Relaxed structures: C4H20Cl6Ir2O6

Hydrostatic pressure was applied to C4H20Cl6Ir2O6. The atoms and the lattice relaxed at each pressure.

C4H20Cl6Ir2O6 (P-1), at 2 GPa, relaxed in HSE06+D3 (VASP):
{"group": "P-1", "cell": {"a": 6.897, "b": 7.298, "c": 8.206, "alpha": 74.57, "beta": 75.7, "gamma": 89.98}, "sites": [["C", "2i", 0.0514, 0.6472, 0.1459], ["C", "2i", 0.3583, 0.9739, 0.7952], ["Cl", "2i", 0.1659, 0.0509, 0.2476], ["Cl", "2i", 0.2625, 0.3343, 0.4795], ["Cl", "2i", 0.4616, 0.3688, 0.8853], ["H", "2i", 0.0228, 0.6255, 0.7289], ["H", "2i", 0.1023, 0.6964, 0.243], ["H", "2i", 0.1074, 0.3339, 0.8405], ["H", "2i", 0.1351, 0.7229, 0.0155], ["H", "2i", 0.1876, 0.8287, 0.4717], ["H", "2i", 0.2049, 0.0015, 0.7886], ["H", "2i", 0.2576, 0.617, 0.5061], ["H", "2i", 0.343, 0.7621, 0.6836], ["H", "2i", 0.3774, 0.9806, 0.9209], ["H", "2i", 0.4625, 0.0767, 0.6897], ["Ir", "2i", 0.3492, 0.3385, 0.1888], ["O", "2i", 0.0801, 0.4488, 0.1666], ["O", "2i", 0.2175, 0.7205, 0.5601], ["O", "2i", 0.3904, 0.7837, 0.783]]}

C4H20Cl6Ir2O6 (P-1), at 2 GPa, relaxed in rVV10 (our DFT code):
{"group": "P-1", "cell": {"a": 6.874, "b": 7.349, "c": 8.191, "alpha": 105.14, "beta": 103.71, "gamma": 90.31}, "sites": [["C", "2i", 0.0516, 0.6508, 0.8527], ["C", "2i", 0.3633, 0.9805, 0.2005], ["Cl", "2i", 0.1529, 0.048, 0.7551], ["Cl", "2i", 0.2605, 0.3287, 0.5151], ["Cl", "2i", 0.4582, 0.3709, 0.1208], ["H", "2i", 0.03, 0.6221, 0.2748], ["H", "2i", 0.1077, 0.3252, 0.1623], ["H", "2i", 0.1086, 0.6943, 0.7541], ["H", "2i", 0.1368, 0.7239, 0.9836], ["H", "2i", 0.1846, 0.8278, 0.5351], ["H", "2i", 0.21, 0.0122, 0.2093], ["H", "2i", 0.264, 0.6187, 0.5], ["H", "2i", 0.3454, 0.7713, 0.3191], ["H", "2i", 0.3834, 0.9832, 0.0728], ["H", "2i", 0.4723, 0.0797, 0.3053], ["Ir", "2i", 0.345, 0.3359, 0.8113], ["O", "2i", 0.0714, 0.4492, 0.8343], ["O", "2i", 0.2209, 0.7226, 0.4458], ["O", "2i", 0.3882, 0.7873, 0.2135]]}

C4H20Cl6Ir2O6 (P-1), at 2 GPa, relaxed in r2SCAN+D3(BJ) (our DFT code):
{"group": "P-1", "cell": {"a": 6.848, "b": 7.287, "c": 8.142, "alpha": 105.38, "beta": 103.59, "gamma": 90.48}, "sites": [["C", "2i", 0.0557, 0.6493, 0.8469], ["C", "2i", 0.3676, 0.9777, 0.2034], ["Cl", "2i", 0.1559, 0.0514, 0.7568], ["Cl", "2i", 0.2616, 0.3301, 0.5198], ["Cl", "2i", 0.4581, 0.3714, 0.119], ["H", "2i", 0.0249, 0.6246, 0.2676], ["H", "2i", 0.1017, 0.3251, 0.1611], ["H", "2i", 0.1032, 0.6835, 0.7397], ["H", "2i", 0.148, 0.7306, 0.9722], ["H", "2i", 0.182, 0.8278, 0.529], ["H", "2i", 0.214, 0.0091, 0.2094], ["H", "2i", 0.259, 0.6194, 0.496], ["H", "2i", 0.3452, 0.7662, 0.3158], ["H", "2i", 0.3918, 0.9837, 0.078], ["H", "2i", 0.4743, 0.0768, 0.3108], ["Ir", "2i", 0.3463, 0.3377, 0.8132], ["O", "2i", 0.0771, 0.4506, 0.8379], ["O", "2i", 0.2174, 0.7218, 0.4409], ["O", "2i", 0.3909, 0.7844, 0.2129]]}

C4H20Cl6Ir2O6 (P-1), at 4 GPa, relaxed in HSE06+D3 (VASP):
{"group": "P-1", "cell": {"a": 6.733, "b": 7.233, "c": 7.961, "alpha": 105.5, "beta": 103.31, "gamma": 90.78}, "sites": [["C", "2i", 0.0552, 0.6548, 0.8568], ["C", "2i", 0.3691, 0.9804, 0.2008], ["Cl", "2i", 0.1481, 0.0517, 0.7552], ["Cl", "2i", 0.2587, 0.3303, 0.5129], ["Cl", "2i", 0.4559, 0.3728, 0.1217], ["H", "2i", 0.0323, 0.6197, 0.2737], ["H", "2i", 0.1053, 0.3194, 0.1595], ["H", "2i", 0.1166, 0.7013, 0.759], ["H", "2i", 0.1388, 0.7286, 0.9914], ["H", "2i", 0.1825, 0.8287, 0.5365], ["H", "2i", 0.2131, 0.0121, 0.2068], ["H", "2i", 0.2611, 0.6168, 0.4996], ["H", "2i", 0.3444, 0.772, 0.3227], ["H", "2i", 0.3912, 0.9802, 0.0702], ["H", "2i", 0.4766, 0.0853, 0.3067], ["Ir", "2i", 0.3432, 0.3372, 0.8106], ["O", "2i", 0.0725, 0.4535, 0.8345], ["O", "2i", 0.2206, 0.7225, 0.4467], ["O", "2i", 0.3953, 0.7908, 0.2193]]}

C4H20Cl6Ir2O6 (P-1), at 4 GPa, relaxed in rVV10 (our DFT code):
{"group": "P-1", "cell": {"a": 6.7, "b": 7.298, "c": 7.984, "alpha": 105.44, "beta": 102.96, "gamma": 90.59}, "sites": [["C", "2i", 0.055, 0.6605, 0.8581], ["C", "2i", 0.3731, 0.9863, 0.1965], ["Cl", "2i", 0.1351, 0.0512, 0.7562], ["Cl", "2i", 0.2568, 0.3264, 0.5084], ["Cl", "2i", 0.4522, 0.3757, 0.1265], ["H", "2i", 0.0404, 0.6129, 0.2793], ["H", "2i", 0.106, 0.3078, 0.1622], ["H", "2i", 0.126, 0.7039, 0.7631], ["H", "2i", 0.1367, 0.7285, 0.9949], ["H", "2i", 0.179, 0.828, 0.5422], ["H", "2i", 0.2175, 0.0233, 0.2056], ["H", "2i", 0.2716, 0.6208, 0.5076], ["H", "2i", 0.3476, 0.7823, 0.3258], ["H", "2i", 0.3939, 0.981, 0.0638], ["H", "2i", 0.4864, 0.0873, 0.3004], ["Ir", "2i", 0.3387, 0.3356, 0.8104], ["O", "2i", 0.0626, 0.4561, 0.8339], ["O", "2i", 0.2254, 0.7248, 0.4529], ["O", "2i", 0.3929, 0.7947, 0.2163]]}

C4H20Cl6Ir2O6 (P-1), at 4 GPa, relaxed in r2SCAN+D3(BJ) (our DFT code):
{"group": "P-1", "cell": {"a": 6.667, "b": 7.221, "c": 7.95, "alpha": 105.6, "beta": 103.03, "gamma": 90.45}, "sites": [["C", "2i", 0.0562, 0.6583, 0.8522], ["C", "2i", 0.3742, 0.9844, 0.1993], ["Cl", "2i", 0.1403, 0.0533, 0.7585], ["Cl", "2i", 0.257, 0.3272, 0.5137], ["Cl", "2i", 0.4541, 0.3754, 0.1248], ["H", "2i", 0.0365, 0.6166, 0.273], ["H", "2i", 0.104, 0.3094, 0.1613], ["H", "2i", 0.117, 0.694, 0.7486], ["H", "2i", 0.1456, 0.7341, 0.984], ["H", "2i", 0.1778, 0.8285, 0.5367], ["H", "2i", 0.2181, 0.0209, 0.2061], ["H", "2i", 0.2672, 0.6209, 0.5036], ["H", "2i", 0.3465, 0.777, 0.3222], ["H", "2i", 0.3984, 0.9825, 0.0687], ["H", "2i", 0.4854, 0.085, 0.3056], ["Ir", "2i", 0.3404, 0.337, 0.8126], ["O", "2i", 0.0669, 0.456, 0.837], ["O", "2i", 0.2227, 0.7242, 0.4484], ["O", "2i", 0.3937, 0.7918, 0.2153]]}
